Relaxed structures: Mg3ZnO4

In Mg3ZnO4, a fraction x of the Zn atoms was replaced by Cd. Every composition used one cell of 24 atoms with 3 of these sites, and the atoms and the lattice relaxed.

Mg3CdO4 (C2/m), relaxed in PBE (VASP):
{"group": "C2/m", "cell": {"a": 5.347, "b": 3.086, "c": 10.42, "beta": 99.91}, "sites": [["Cd", "2a", 0, 0, 0], ["Mg", "2d", 0, 0.5, 0.5], ["Mg", "4i", 0.2461, 0, 0.737], ["O", "4i", 0.1174, 0.5, 0.8498], ["O", "4i", 0.127, 0, 0.3818]]}
